Relaxed structures: Li2BiNbO6

In Li2BiNbO6 at 2 GPa, every Li atom was replaced by Na, K or Ag. Each began in the structure of Li2BiNbO6, and the atoms and the lattice relaxed at 2 GPa within its symmetry.

Na2BiNbO6 (R-3), at 2 GPa, relaxed in PBE:
{"group": "R-3", "cell": {"a": 5.62, "c": 13.889}, "sites": [["Bi", "3b", 0, 0, 0.5], ["Na", "6c", 0, 0, 0.2479], ["Nb", "3a", 0, 0, 0], ["O", "18f", 0.0116, 0.4203, 0.7476]]}

K2BiNbO6 (Fm-3m), at 2 GPa, relaxed in PBE:
{"group": "Fm-3m", "cell": {"a": 8.205}, "sites": [["Bi", "4b", 0, 0, 0.5], ["K", "8c", 0.25, 0.25, 0.25], ["Nb", "4a", 0, 0, 0], ["O", "24e", 0, 0, 0.2423]]}

Ag2BiNbO6 (R-3), at 2 GPa, relaxed in PBE:
{"group": "R-3", "cell": {"a": 5.649, "c": 14.16}, "sites": [["Ag", "6c", 0, 0, 0.2484], ["Bi", "3b", 0, 0, 0.5], ["Nb", "3a", 0, 0, 0], ["O", "18f", 0.0133, 0.5984, 0.747]]}
